Relaxed structures: KCuTe

In KCuTe, one Cu atom in 8 was replaced by Zn, Cd or Pb. All runs used one cell of 24 atoms, in which the atoms and the lattice relaxed.

KCuTe (P63/mmc), relaxed in r2SCAN+rVV10 (our DFT code):
{"group": "P6_3/mmc", "cell": {"a": 4.422, "c": 9.894}, "sites": [["Cu", "2c", "1/3", "2/3", 0.25], ["K", "2a", 0, 0, 0], ["Te", "2d", "1/3", "2/3", 0.75]]}

KCuTe (P63/mmc), relaxed in LDA (CP2K):
{"group": "P6_3/mmc", "cell": {"a": 4.376, "c": 9.696}, "sites": [["Cu", "2d", "1/3", "2/3", 0.75], ["K", "2a", 0, 0, 0], ["Te", "2c", "1/3", "2/3", 0.25]]}

Zn substituting for Cu in KCuTe (P63/mmc), 1 in 8, spin-polarized, relaxed in r2SCAN (our DFT code):
{"group": "P-6m2", "cell": {"a": 8.907, "c": 10.178}, "sites": [["Cu", "1f", "2/3", "1/3", 0.5], ["Cu", "3j", 0.5015, 0.0031, 0], ["Cu", "3k", 0.1665, 0.3329, 0.5], ["K", "2h", "1/3", "2/3", 0.257], ["K", "6n", 0.3322, 0.1661, 0.2528], ["Te", "1b", 0, 0, 0.5], ["Te", "1e", "2/3", "1/3", 0], ["Te", "3j", 0.1713, 0.3426, 0], ["Te", "3k", 0.5002, 0.0003, 0.5], ["Zn", "1a", 0, 0, 0]]}

Zn substituting for Cu in KCuTe (P63/mmc), 1 in 8, spin-polarized, relaxed in PBEsol (our DFT code):
{"group": "P-6m2", "cell": {"a": 8.864, "c": 10.066}, "sites": [["Cu", "1f", "2/3", "1/3", 0.5], ["Cu", "3j", 0.5017, 0.0035, 0], ["Cu", "3k", 0.1665, 0.3331, 0.5], ["K", "2h", "1/3", "2/3", 0.258], ["K", "6n", 0.3355, 0.1678, 0.2552], ["Te", "1b", 0, 0, 0.5], ["Te", "1e", "2/3", "1/3", 0], ["Te", "3j", 0.1719, 0.3438, 0], ["Te", "3k", 0.5001, 0.0002, 0.5], ["Zn", "1a", 0, 0, 0]]}

Zn substituting for Cu in KCuTe (P63/mmc), 1 in 8, spin-polarized, relaxed in r2SCAN+rVV10 (our DFT code):
{"group": "P-6m2", "cell": {"a": 8.864, "c": 10.009}, "sites": [["Cu", "1f", "2/3", "1/3", 0.5], ["Cu", "3j", 0.5015, 0.003, 0], ["Cu", "3k", 0.1665, 0.333, 0.5], ["K", "2h", "1/3", "2/3", 0.2567], ["K", "6n", 0.3323, 0.1661, 0.2524], ["Te", "1b", 0, 0, 0.5], ["Te", "1e", "2/3", "1/3", 0], ["Te", "3j", 0.1712, 0.3423, 0], ["Te", "3k", 0.5002, 0.0004, 0.5], ["Zn", "1a", 0, 0, 0]]}

Cd substituting for Cu in KCuTe (P63/mmc), 1 in 8, spin-polarized, relaxed in r2SCAN (our DFT code):
{"group": "P-6m2", "cell": {"a": 9.009, "c": 10.145}, "sites": [["Cd", "1a", 0, 0, 0], ["Cu", "1f", "2/3", "1/3", 0.5], ["Cu", "3j", 0.5031, 0.0063, 0], ["Cu", "3k", 0.1662, 0.3325, 0.5], ["K", "2h", "1/3", "2/3", 0.2605], ["K", "6n", 0.3344, 0.1672, 0.2541], ["Te", "1b", 0, 0, 0.5], ["Te", "1e", "2/3", "1/3", 0], ["Te", "3j", 0.1785, 0.357, 0], ["Te", "3k", 0.5002, 0.0004, 0.5]]}

Cd substituting for Cu in KCuTe (P63/mmc), 1 in 8, spin-polarized, relaxed in PBEsol (our DFT code):
{"group": "P-6m2", "cell": {"a": 8.917, "c": 10.08}, "sites": [["Cd", "1a", 0, 0, 0], ["Cu", "1f", "2/3", "1/3", 0.5], ["Cu", "3j", 0.5033, 0.0065, 0], ["Cu", "3k", 0.1663, 0.3326, 0.5], ["K", "2h", "1/3", "2/3", 0.2617], ["K", "6n", 0.3354, 0.1677, 0.2556], ["Te", "1b", 0, 0, 0.5], ["Te", "1e", "2/3", "1/3", 0], ["Te", "3j", 0.1783, 0.3567, 0], ["Te", "3k", 0.5002, 0.0004, 0.5]]}

Cd substituting for Cu in KCuTe (P63/mmc), 1 in 8, spin-polarized, relaxed in r2SCAN+rVV10 (our DFT code):
{"group": "P-6m2", "cell": {"a": 8.954, "c": 9.986}, "sites": [["Cd", "1a", 0, 0, 0], ["Cu", "1f", "2/3", "1/3", 0.5], ["Cu", "3j", 0.5031, 0.0062, 0], ["Cu", "3k", 0.1663, 0.3325, 0.5], ["K", "2h", "1/3", "2/3", 0.2606], ["K", "6n", 0.334, 0.167, 0.2537], ["Te", "1b", 0, 0, 0.5], ["Te", "1e", "2/3", "1/3", 0], ["Te", "3j", 0.1781, 0.3562, 0], ["Te", "3k", 0.5003, 0.0006, 0.5]]}

Pb substituting for Cu in KCuTe (P63/mmc), 1 in 8, spin-polarized, relaxed in r2SCAN (our DFT code):
{"group": "P3m1", "cell": {"a": 9.067, "c": 10.246}, "sites": [["Cu", "1c", "2/3", "1/3", 0.7517], ["Cu", "3d", 0.166, 0.3319, 0.75], ["Cu", "3d", 0.504, 0.008, 0.2474], ["K", "1b", "1/3", "2/3", 0.5008], ["K", "1b", "1/3", "2/3", 0.977], ["K", "3d", 0.3292, 0.1646, 0.9993], ["K", "3d", 0.3416, 0.1708, 0.5108], ["Pb", "1a", 0, 0, 0.2986], ["Te", "1a", 0, 0, 0.7556], ["Te", "1c", "2/3", "1/3", 0.257], ["Te", "3d", 0.185, 0.3699, 0.2286], ["Te", "3d", 0.5003, 0.0006, 0.7487]]}

Pb substituting for Cu in KCuTe (P63/mmc), 1 in 8, spin-polarized, relaxed in PBEsol (our DFT code):
{"group": "P3m1", "cell": {"a": 8.956, "c": 10.21}, "sites": [["Cu", "1c", "2/3", "1/3", 0.7518], ["Cu", "3d", 0.1661, 0.3321, 0.7501], ["Cu", "3d", 0.504, 0.008, 0.2479], ["K", "1b", "1/3", "2/3", 0.4991], ["K", "1b", "1/3", "2/3", 0.9758], ["K", "3d", 0.3296, 0.1648, 0.9987], ["K", "3d", 0.3432, 0.1716, 0.5121], ["Pb", "1a", 0, 0, 0.3027], ["Te", "1a", 0, 0, 0.7548], ["Te", "1c", "2/3", "1/3", 0.2597], ["Te", "3d", 0.1845, 0.369, 0.2259], ["Te", "3d", 0.5002, 0.0003, 0.7489]]}

Pb substituting for Cu in KCuTe (P63/mmc), 1 in 8, spin-polarized, relaxed in r2SCAN+rVV10 (our DFT code):
{"group": "P3m1", "cell": {"a": 9.03, "c": 10.053}, "sites": [["Cu", "1c", "2/3", "1/3", 0.752], ["Cu", "3d", 0.1659, 0.3319, 0.7498], ["Cu", "3d", 0.504, 0.008, 0.248], ["K", "1b", "1/3", "2/3", 0.5018], ["K", "1b", "1/3", "2/3", 0.9767], ["K", "3d", 0.3293, 0.1646, 0.9993], ["K", "3d", 0.3421, 0.1711, 0.5096], ["Pb", "1a", 0, 0, 0.2995], ["Te", "1a", 0, 0, 0.755], ["Te", "1c", "2/3", "1/3", 0.2558], ["Te", "3d", 0.185, 0.3699, 0.2291], ["Te", "3d", 0.5004, 0.0007, 0.7489]]}

Pb substituting for Cu in KCuTe (P63/mmc), 1 in 8, spin-polarized, relaxed in LDA (CP2K):
{"group": "P3m1", "cell": {"a": 8.901, "c": 9.913}, "sites": [["Cu", "1c", "2/3", "1/3", 0.7516], ["Cu", "3d", 0.166, 0.3321, 0.7504], ["Cu", "3d", 0.5036, 0.0073, 0.2494], ["K", "1b", "1/3", "2/3", 0.4988], ["K", "1b", "1/3", "2/3", 0.9747], ["K", "3d", 0.331, 0.1655, 0.9987], ["K", "3d", 0.3426, 0.1713, 0.5118], ["Pb", "1a", 0, 0, 0.3034], ["Te", "1a", 0, 0, 0.7559], ["Te", "1c", "2/3", "1/3", 0.2606], ["Te", "3d", 0.1831, 0.3663, 0.2243], ["Te", "3d", 0.5002, 0.0004, 0.7487]]}
